Computed properties of NaSn2Te3 (Immm)

This crystal was modelled from AgSn2Te3 (Immm) by replacing Ag by Na.

How was it computed?
VASP relaxed the cell in r2SCAN, with PBE PAW potentials (Na_pv, Sn_d, Te), a 500 eV cutoff, Gaussian smearing of 0.1 eV. A copy was also relaxed with PBEsol (GPAW) and the machine-learned potential PET-OMat-S.

Computing times, on virtual CPUs of a shared AMD EPYC server
Method | k-points | One run
r2SCAN (VASP) | 9×9×9 | not given
PBEsol (GPAW) | 9×9×9 | 4 min on 8 CPUs
PET-OMat-S | n/a | under 1 s on 1 CPU
One run is the wall time to compute the 6-atom cell from scratch, at fixed geometry with those k-points, plus any analysis of its bands, orbitals and charges, which differs between methods.

The density of states is a broadened average over interpolated bands, and can be 20% or more from the value at the Fermi level itself.

Where are the atoms?
{"space_group": "Immm (No. 71)", "abc_angstrom": [4.386, 6.231, 13.634], "angles": [90, 90, 90], "sites": [["Na", "2a", 0, 0, 0], ["Sn", "4i", 0, 0, 0.3338], ["Te", "2d", 0, 0.5, 0], ["Te", "4j", 0.5, 0, 0.1742]]}

What is known of its stability?
At 0 K, PET-OMat-S finds no imaginary vibration in a supercell of 24 atoms.

What does the calculation predict?
Method | Formation energy (eV/atom) | Volume per atom (Å³) | Bulk modulus (GPa) | Density of states at E_F (states/eV per atom)
r2SCAN | −0.483 | 31.05 | n/a | 0.43
PBEsol | −0.420 | 29.94 | n/a | 0.43
PET-OMat-S | −0.439 | 31.85 | 32 | n/a

It has no band gap in r2SCAN, and the states at the Fermi level are mainly Te p and Sn s.